Relaxed structures: AgSnBi

In AgSnBi, every Ag atom was replaced by Cu or Au. Each began in the structure of AgSnBi, and the atoms and the lattice relaxed within its symmetry.

AgSnBi (F-43m), relaxed in TM (VASP):
{"group": "F-43m", "cell": {"a": 6.826}, "sites": [["Ag", "4a", 0, 0, 0], ["Bi", "4d", 0.25, 0.25, 0.75], ["Sn", "4c", 0.25, 0.25, 0.25]]}

AgSnBi (F-43m), relaxed in rSCAN (GPAW):
{"group": "F-43m", "cell": {"a": 6.915}, "sites": [["Ag", "4a", 0, 0, 0], ["Bi", "4d", 0.25, 0.25, 0.75], ["Sn", "4c", 0.25, 0.25, 0.25]]}

AgSnBi (F-43m), relaxed in HSE06 (our DFT code):
{"group": "F-43m", "cell": {"a": 6.907}, "sites": [["Ag", "4a", 0, 0, 0], ["Bi", "4d", 0.25, 0.25, 0.75], ["Sn", "4c", 0.25, 0.25, 0.25]]}

CuSnBi (F-43m), relaxed in LDA (VASP):
{"group": "F-43m", "cell": {"a": 6.533}, "sites": [["Bi", "4d", 0.25, 0.25, 0.75], ["Cu", "4a", 0, 0, 0], ["Sn", "4c", 0.25, 0.25, 0.25]]}

CuSnBi (F-43m), relaxed in rSCAN (GPAW):
{"group": "F-43m", "cell": {"a": 6.64}, "sites": [["Bi", "4d", 0.25, 0.25, 0.75], ["Cu", "4a", 0, 0, 0], ["Sn", "4c", 0.25, 0.25, 0.25]]}

CuSnBi (F-43m), relaxed in HSE06 (our DFT code):
{"group": "F-43m", "cell": {"a": 6.649}, "sites": [["Bi", "4d", 0.25, 0.25, 0.75], ["Cu", "4a", 0, 0, 0], ["Sn", "4c", 0.25, 0.25, 0.25]]}

AuSnBi (F-43m), relaxed in TM (VASP):
{"group": "F-43m", "cell": {"a": 6.819}, "sites": [["Au", "4a", 0, 0, 0], ["Bi", "4d", 0.25, 0.25, 0.75], ["Sn", "4c", 0.25, 0.25, 0.25]]}

AuSnBi (F-43m), relaxed in rSCAN (GPAW):
{"group": "F-43m", "cell": {"a": 6.9}, "sites": [["Au", "4a", 0, 0, 0], ["Bi", "4d", 0.25, 0.25, 0.75], ["Sn", "4c", 0.25, 0.25, 0.25]]}
